Computed properties of TiFe4In (F-43m)

The starting structure is a calculated one from the Alexandria database (agm002321968).

How was it computed?
Structure relaxed by PBEsol in the program VASP. Relaxed separately: the machine-learned potential MACE-MPA-0.

Computing times, on virtual CPUs of a shared AMD EPYC server
Method | k-points | One run
PBEsol (VASP) | 10×10×10 | not given
OFR2 (VASP) | 10×10×10 | not given
r2SCAN (our DFT code) | 10×10×10 | 48 s on 1 CPU
MACE-MPA-0 | n/a | under 1 s on 1 CPU
PBEsol+DMFT (w2dynamics) | 12×12×12 | not given
One run is the wall time to compute the 6-atom cell from scratch, at fixed geometry with those k-points, plus any analysis of its bands, orbitals and charges, which differs between methods. DMFT's k-points and times are for primitive cells, which can have fewer atoms, and one run covers its bands and all the iterations of its loop.

Bulk TiFe4In was computed with parallel spins. At its relaxed geometry under PBEsol, one antiparallel start ends about 140 meV per magnetic atom higher, and no other order was tried.

Where are the atoms?
data_TiFe4In
_symmetry_space_group_name_H-M 'F-43m'
_symmetry_Int_Tables_number 216
_cell_length_a 6.743
_cell_length_b 6.743
_cell_length_c 6.743
_cell_angle_alpha 90
_cell_angle_beta 90
_cell_angle_gamma 90
loop_
_atom_site_label
_atom_site_fract_x
_atom_site_fract_y
_atom_site_fract_z
Ti1 0 0 0
Fe1 0.125 0.125 0.625
In1 0.25 0.25 0.25

What is known of its stability?
At 0 K, PBEsol finds no imaginary vibration at the zone centre.

What does the calculation predict?
Property | Method and value
Formation energy (eV/atom) | MACE-MPA-0 gives −0.121
Volume per atom (Å³) | MACE-MPA-0 gives 13.63
Bulk modulus (GPa) | MACE-MPA-0 gives 145

The hybrid HSE06 in our DFT code has no result, as its electronic state failed the program's own checks. Dynamical mean-field theory (PBEsol+DMFT in w2dynamics; U = 6.6 eV and J = 0.82 eV on Fe d; U = 3.7 eV and J = 0.57 eV on Ti d) describes the paramagnet at 600 K. Such results depend on U and J. The paramagnet is a metal whose quasiparticles are damped, so its mass enhancement is rough. It has a mass enhancement of 2.5 and unscreened d moments of up to 1.0 μB.